Relaxed structures: W2Mo2S5Se3

One point defect at a time was put into W2Mo2S5Se3: Mo vacancy (site 1 of 2); H interstitial. The perfect cell has 36 atoms. Its lattice was held, and the atoms relaxed.

A neutral Mo vacancy (site 1 of 2) in W2Mo2S5Se3 (P3m1), 36-atom cell, spin-polarized, relaxed in r2SCAN+D3(BJ) (VASP):
{"group": "P31m", "cell": {"a": 5.574, "c": 25.246}, "sites": [["Mo", "2b", "1/3", "2/3", 0.1249], ["Mo", "3c", 0, 0.6666, 0.3687], ["S", "1a", 0, 0, 0.3076], ["S", "1a", 0, 0, 0.4296], ["S", "1a", 0, 0, 0.9463], ["S", "2b", "1/3", "2/3", 0.3078], ["S", "2b", "1/3", "2/3", 0.4296], ["S", "2b", "1/3", "2/3", 0.9464], ["S", "3c", 0, 0.6368, 0.1873], ["S", "3c", 0, 0.6523, 0.0656], ["Se", "1a", 0, 0, 0.8181], ["Se", "2b", "1/3", "2/3", 0.8181], ["Se", "3c", 0, 0.6667, 0.689], ["Se", "3c", 0, 0.6667, 0.5546], ["W", "1a", 0, 0, 0.6218], ["W", "2b", "1/3", "2/3", 0.6218], ["W", "3c", 0, 0.6665, 0.8857]]}

A neutral Mo vacancy (site 1 of 2) in W2Mo2S5Se3 (P3m1), 36-atom cell, spin-polarized, relaxed in PBE+D3(BJ) (GPAW):
{"group": "P31m", "cell": {"a": 5.537, "c": 24.672}, "sites": [["Mo", "2b", "1/3", "2/3", 0.1251], ["Mo", "3c", 0, 0.6665, 0.3689], ["S", "1a", 0, 0, 0.3059], ["S", "1a", 0, 0, 0.4316], ["S", "1a", 0, 0, 0.948], ["S", "2b", "1/3", "2/3", 0.306], ["S", "2b", "1/3", "2/3", 0.4317], ["S", "2b", "1/3", "2/3", 0.9482], ["S", "3c", 0, 0.6428, 0.1892], ["S", "3c", 0, 0.6559, 0.064], ["Se", "1a", 0, 0, 0.8154], ["Se", "2b", "1/3", "2/3", 0.8154], ["Se", "3c", 0, 0.6667, 0.6915], ["Se", "3c", 0, 0.6667, 0.5523], ["W", "1a", 0, 0, 0.6219], ["W", "2b", "1/3", "2/3", 0.6219], ["W", "3c", 0, 0.6664, 0.8855]]}

A neutral H interstitial in W2Mo2S5Se3 (P3m1), 36-atom cell, relaxed in r2SCAN+D3(BJ) (VASP):
{"group": "P31m", "cell": {"a": 5.574, "c": 25.246}, "sites": [["H", "1a", 0, 0, 0.6213], ["Mo", "3c", 0, 0.3335, 0.3697], ["Mo", "3c", 0, 0.6666, 0.127], ["S", "3c", 0, 0.3333, 0.066], ["S", "3c", 0, 0.3333, 0.1879], ["S", "3c", 0, 0.6668, 0.9451], ["S", "3c", 0, 0.6668, 0.3088], ["S", "3c", 0, 0.6669, 0.4306], ["Se", "3c", 0, 0.3325, 0.6903], ["Se", "3c", 0, 0.3325, 0.5524], ["Se", "3c", 0, 0.6668, 0.8168], ["W", "3c", 0, 0.3334, 0.8843], ["W", "3c", 0, 0.6593, 0.6214]]}

A neutral H interstitial in W2Mo2S5Se3 (P3m1), 36-atom cell, relaxed in PBE+D3(BJ) (GPAW):
{"group": "P31m", "cell": {"a": 5.537, "c": 24.672}, "sites": [["H", "1a", 0, 0, 0.6214], ["Mo", "3c", 0, 0.3336, 0.3698], ["Mo", "3c", 0, 0.6666, 0.127], ["S", "3c", 0, 0.3333, 0.0642], ["S", "3c", 0, 0.3333, 0.1898], ["S", "3c", 0, 0.6668, 0.947], ["S", "3c", 0, 0.6669, 0.3069], ["S", "3c", 0, 0.667, 0.4327], ["Se", "3c", 0, 0.3322, 0.6928], ["Se", "3c", 0, 0.3323, 0.55], ["Se", "3c", 0, 0.6668, 0.8142], ["W", "3c", 0, 0.3334, 0.8842], ["W", "3c", 0, 0.659, 0.6215]]}
